Relaxed structures: In5P3Sb2

One point defect at a time was put into In5P3Sb2: P vacancy (site 2 of 2); In vacancy (site 3 of 3); P-on-Sb antisite. The perfect cell has 40 atoms. Its lattice was held, and the atoms relaxed.

A neutral P vacancy (site 2 of 2) in In5P3Sb2 (C2), 40-atom cell, relaxed in r2SCAN:
{"group": "C2", "cell": {"a": 19.428, "b": 12.326, "c": 13.726, "beta": 134.79}, "sites": [["In", "4c", 0.0247, 0.9691, 0.6839], ["In", "4c", 0.0378, 0.7387, 0.1848], ["In", "4c", 0.0428, 0.241, 0.1954], ["In", "4c", 0.0449, 0.4928, 0.6944], ["In", "4c", 0.1072, 0.7794, 0.5368], ["In", "4c", 0.1376, 0.2444, 0.5844], ["In", "4c", 0.142, 0.496, 0.0845], ["In", "4c", 0.1447, 0.007, 0.0929], ["In", "4c", 0.2446, 0.5251, 0.4973], ["In", "4c", 0.2475, 0.2638, 0.998], ["P", "2a", 0, 0.1266, 0], ["P", "2a", 0, 0.6173, 0], ["P", "2b", 0, 0.3731, 0.5], ["P", "4c", 0.0889, 0.6279, 0.3869], ["P", "4c", 0.0946, 0.3745, 0.8912], ["P", "4c", 0.0985, 0.1228, 0.396], ["P", "4c", 0.1013, 0.8721, 0.9099], ["Sb", "4c", 0.186, 0.1101, 0.792], ["Sb", "4c", 0.189, 0.6421, 0.7761], ["Sb", "4c", 0.1997, 0.8727, 0.3027], ["Sb", "4c", 0.2039, 0.3747, 0.3074]]}

A neutral P vacancy (site 2 of 2) in In5P3Sb2 (C2), 40-atom cell, relaxed in PBEsol:
{"group": "C2", "cell": {"a": 19.312, "b": 12.264, "c": 13.645, "beta": 134.75}, "sites": [["In", "4c", 0.0248, 0.9684, 0.6832], ["In", "4c", 0.0372, 0.7385, 0.1845], ["In", "4c", 0.0432, 0.2409, 0.196], ["In", "4c", 0.0451, 0.4928, 0.6945], ["In", "4c", 0.1039, 0.7806, 0.5345], ["In", "4c", 0.1376, 0.2443, 0.5847], ["In", "4c", 0.1421, 0.4955, 0.0851], ["In", "4c", 0.1446, 0.0072, 0.0929], ["In", "4c", 0.2444, 0.5259, 0.497], ["In", "4c", 0.2472, 0.2638, 0.9983], ["P", "2a", 0, 0.1268, 0], ["P", "2a", 0, 0.6169, 0], ["P", "2b", 0, 0.3731, 0.5], ["P", "4c", 0.0885, 0.6283, 0.3873], ["P", "4c", 0.0942, 0.3746, 0.8909], ["P", "4c", 0.0982, 0.1225, 0.3962], ["P", "4c", 0.1018, 0.8722, 0.9102], ["Sb", "4c", 0.186, 0.1097, 0.7924], ["Sb", "4c", 0.1888, 0.6429, 0.7748], ["Sb", "4c", 0.1995, 0.8726, 0.3031], ["Sb", "4c", 0.2056, 0.3735, 0.3093]]}

A neutral In vacancy (site 3 of 3) in In5P3Sb2 (C2), 40-atom cell, relaxed in r2SCAN:
39
Lattice="-6.8842 6.1632 6.8531 6.8842 6.1632 -6.8531 -6.9042 -6.1632 -6.8731" pbc="T T T"
Sb -0.731 1.536 -8.909
In -2.879 -0.203 -8.199
P -4.741 1.522 -7.547
P 2.09 4.765 -7.442
In 0.026 3.393 -6.903
P -2.072 -1.609 -6.153
P -2.145 4.619 -6.203
In -4.009 -3.22 -5.516
In -4.04 2.975 -5.529
Sb 1.179 7.304 -4.978
Sb -6.18 -1.527 -4.868
Sb 0.689 1.585 -4.821
Sb -6.23 4.629 -4.845
In -8.451 -3.11 -4.293
In -1.42 6.176 -4.26
In -1.554 -0.01 -4.188
In -8.617 3.238 -4.217
P 3.274 4.774 -3.457
P -3.473 1.538 -3.441
P -3.375 7.699 -3.435
In 1.587 9.11 -2.786
In -5.327 6.159 -2.667
In -5.397 0.001 -2.633
In 1.576 3.094 -2.592
Sb -7.661 1.608 -2.044
Sb -0.712 4.645 -2.007
In -9.798 -0.121 -1.361
In -2.889 2.954 -1.327
In -2.973 9.222 -1.323
P -11.698 1.503 -0.656
P -4.754 4.619 -0.669
In -0.118 0.289 0.009
In -0.027 6.503 0.009
In -6.802 3.22 0.111
P -2.293 1.515 0.678
P -2.173 7.767 0.694
In -4.032 6.069 1.347
P -3.433 4.611 3.414
Sb -7.563 4.551 4.806

A neutral In vacancy (site 3 of 3) in In5P3Sb2 (C2), 40-atom cell, relaxed in PBEsol:
39
Lattice="-6.8456 6.1319 6.8103 6.8456 6.1319 -6.8103 -6.8695 -6.1319 -6.8342" pbc="T T T"
Sb -0.721 1.536 -8.858
In -2.863 -0.203 -8.159
P -4.715 1.519 -7.515
P 2.097 4.799 -7.322
In 0.03 3.4 -6.871
P -2.135 4.608 -6.161
P -2.053 -1.614 -6.128
In -3.986 -3.205 -5.477
In -4.017 2.963 -5.497
Sb 1.333 7.136 -4.997
Sb -6.159 -1.525 -4.834
Sb 0.672 1.587 -4.796
Sb -6.201 4.617 -4.824
In -8.427 -3.107 -4.287
In -1.558 -0.014 -4.17
In -8.587 3.247 -4.195
In -1.357 6.173 -4.246
P 3.222 4.802 -3.478
P -3.47 1.525 -3.42
P -3.331 7.668 -3.407
In 1.57 9.025 -2.821
In -5.281 6.134 -2.653
In -5.381 -0.009 -2.596
In 1.568 3.096 -2.577
Sb -7.638 1.61 -2.03
Sb -0.721 4.621 -1.99
In -9.764 -0.121 -1.353
In -2.882 2.925 -1.307
In -2.97 9.199 -1.307
P -11.655 1.505 -0.655
P -4.735 4.592 -0.66
In -0.148 0.297 0.003
In -0.021 6.478 0.016
In -6.742 3.163 0.15
P -2.367 1.458 0.697
P -2.164 7.736 0.692
In -4.011 6.043 1.342
P -3.425 4.583 3.391
Sb -7.513 4.518 4.766

A neutral P-on-Sb antisite in In5P3Sb2 (C2), 40-atom cell, relaxed in r2SCAN:
40
Lattice="-6.8842 6.1632 6.8531 6.8842 6.1632 -6.8531 -6.9042 -6.1632 -6.8731" pbc="T T T"
P -3.422 -1.501 -10.288
P -0.736 1.545 -8.892
In -2.748 -0.003 -8.251
P 2.09 4.564 -7.554
P -4.725 1.539 -7.524
In -0.056 3.21 -6.998
In -6.877 0.248 -6.867
P -2.124 -1.491 -6.222
P -2.132 4.572 -6.229
In -4.01 -3.167 -5.56
In -4.032 2.982 -5.493
In 2.835 6.01 -5.533
Sb 0.741 1.541 -4.864
Sb -6.202 -1.574 -4.823
Sb -6.202 4.667 -4.825
Sb 0.683 7.697 -4.829
In -1.531 0.008 -4.205
In -8.442 3.075 -4.232
In -1.588 6.128 -4.23
In -8.392 -3.206 -4.079
P -3.502 7.696 -3.46
P -10.311 -1.6 -3.428
P -3.444 1.542 -3.408
In -5.349 -0.016 -2.658
In 1.563 3.111 -2.671
In -5.512 6.275 -2.63
In 1.539 9.225 -2.633
Sb -7.613 1.546 -2.031
Sb -0.721 4.626 -2.029
In -9.78 -0.13 -1.36
In -2.882 9.105 -1.366
In -2.896 2.989 -1.312
P -11.653 1.547 -0.712
P -4.786 4.672 -0.699
In -0.017 0.289 -0.004
In -6.888 3.361 -0.001
P -2.161 1.535 0.718
P -2.12 7.688 0.662
In -3.979 6.008 1.353
Sb -7.605 4.623 4.833

A neutral P-on-Sb antisite in In5P3Sb2 (C2), 40-atom cell, relaxed in PBEsol:
40
Lattice="-6.8456 6.1319 6.8103 6.8456 6.1319 -6.8103 -6.8695 -6.1319 -6.8342" pbc="T T T"
P -3.406 -1.492 -10.227
P -0.734 1.539 -8.838
In -2.735 -0.002 -8.203
P -4.699 1.531 -7.48
P 2.077 4.538 -7.51
In -0.058 3.196 -6.957
In -6.841 0.255 -6.83
P -2.116 -1.482 -6.185
P -2.123 4.547 -6.192
In -3.987 -3.152 -5.53
In -4.011 2.965 -5.46
In 2.819 5.977 -5.5
Sb -6.173 -1.567 -4.8
Sb 0.738 1.533 -4.835
Sb -6.171 4.643 -4.802
Sb 0.677 7.657 -4.801
In -1.524 0.008 -4.179
In -8.4 3.057 -4.208
In -1.584 6.097 -4.206
In -8.351 -3.194 -4.057
P -10.255 -1.592 -3.411
P -3.426 1.535 -3.389
P -3.486 7.657 -3.443
In 1.557 3.095 -2.655
In -5.32 -0.015 -2.645
In -5.484 6.245 -2.616
In 1.532 9.177 -2.616
Sb -7.572 1.538 -2.016
Sb -0.718 4.602 -2.015
In -9.731 -0.13 -1.354
In -2.871 9.053 -1.359
In -2.885 2.971 -1.305
P -11.59 1.539 -0.712
P -4.759 4.651 -0.7
In -0.018 0.298 -0.004
In -6.849 3.351 -0.001
P -2.154 1.527 0.713
P -2.11 7.649 0.658
In -3.954 5.975 1.343
Sb -7.563 4.598 4.808
